Trigonal Na2Fe2B2O7 from first principles

The starting structure is that of Na2Al2B2O7 (P-31c), with Al replaced by Fe.

Method
VASP relaxed the atoms and the lattice in PBE+U, with PBE PAW potentials (B, O, Na_pv, Fe_pv), a 520 eV cutoff, Gaussian smearing of 0.05 eV, U = 5.3 eV on Fe d and 5×5×2 k-points along the computed cell's own vectors. r2SCAN was run once at that geometry, with no U, from the same starting spins. The spins are collinear and spin–orbit coupling is left out, so no moment has an orbital part. An atom's moment is the part within a sphere round it, so the atoms' moments needn't add up to the cell's. In a test, such moments on V to Ni lay typically 0.2 to 0.4 μB from measured ordered moments. In a test, a search of spin orders like the one below ended with antiparallel spins for three in four known antiferromagnets, and with parallel ones for seven in eight ferromagnets.

Computing times, on virtual CPUs of a shared server
Method | k-points | Work | Runs | Total CPU time
PBE+U (VASP) | 5×5×2 | 1 cell of 26 atoms, relaxed | 7 | 2 h
r2SCAN (VASP) | 5×5×2 | 1 cell of 26 atoms, fixed geometry | 1 | 45 min
A total includes any relaxation, mostly from another method's geometry, and further runs for band edges, spin states, other properties or references, whose cells and meshes can differ.

The PBE+U formation energy is against the pure elements, each relaxed by the same method but with no U on Fe. It includes the fitted corrections of Wang et al. (2021) that the Materials Project uses: −0.687 eV for each O and −2.256 eV for each Fe. In a test on known compounds, such values lay typically 0.05 eV per atom from measured enthalpies, and over 0.18 in one case of ten. It doesn't show whether the crystal is stable against other compounds.

Structure
The crystal is trigonal (P-31c). Its 26-atom cell in fractional coordinates:
a, b, c = 5.029, 5.029, 15.623 Å; α, β, γ = 90°, 90°, 120°
B 0.6667 0.3333 0.8978
B 0.3333 0.6667 0.3978
B 0.3333 0.6667 0.1022
B 0.6667 0.3333 0.6022
O 0.9413 0.6097 0.898
O 0.3903 0.0587 0.602
O 0.9413 0.3317 0.602
O 0.3317 0.3903 0.398
O 0.0587 0.6683 0.398
O 0.6683 0.0587 0.898
O 0.6097 0.6683 0.102
O 0.0587 0.3903 0.102
O 0.3317 0.9413 0.102
O 0.6683 0.6097 0.602
O 0.3903 0.3317 0.898
O 0.6097 0.9413 0.398
O 0.6667 0.3333 0.25
O 0.3333 0.6667 0.75
Na 0 0 0.25
Na 0 0 0.5
Na 0 0 0
Na 0 0 0.75
Fe 0.3333 0.6667 0.6327
Fe 0.6667 0.3333 0.1327
Fe 0.3333 0.6667 0.8673
Fe 0.6667 0.3333 0.3673

Spin moments in μB, in the same order of atoms:
PBE+U: −0.02 −0.02 0.02 0.02 −0.11 0.11 0.11 −0.11 −0.11 −0.11 0.11 0.11 0.11 0.11 −0.11 −0.11 0.00 0.00 0.00 0.00 0.00 0.00 4.20 4.20 −4.20 −4.20
r2SCAN: −0.02 −0.02 0.02 0.02 −0.15 0.15 0.15 −0.15 −0.15 −0.15 0.15 0.15 0.15 0.15 −0.15 −0.15 0.00 0.00 0.00 0.00 0.00 0.00 3.98 3.98 −3.98 −3.98

Results
Property | Method and value
Net spin moment of the 26-atom cell | PBE+U gives 0.00 μB, r2SCAN gives 0.00 μB
Formation energy | PBE+U gives −2.236 eV/atom
Volume | PBE+U gives 13.16 Å³ per atom

In PBE+U the state given has antiparallel spins that cancel, and a gap at the computed k-points. Its spins started with sizes of 5 μB on Fe. The crystal was first relaxed from a start with parallel spins, and two other patterns of signs were then tried at that geometry. The lower lay 109 meV per atom of Fe below the first state, so it was relaxed in its turn and is the one given. The first had parallel spins, with a net moment of 20.00 μB for this cell. An order that wasn't tried may lie lower. The relaxation kept the symmetry of the atoms and their starting spins. Any distortions of under 0.02 Å were then averaged out.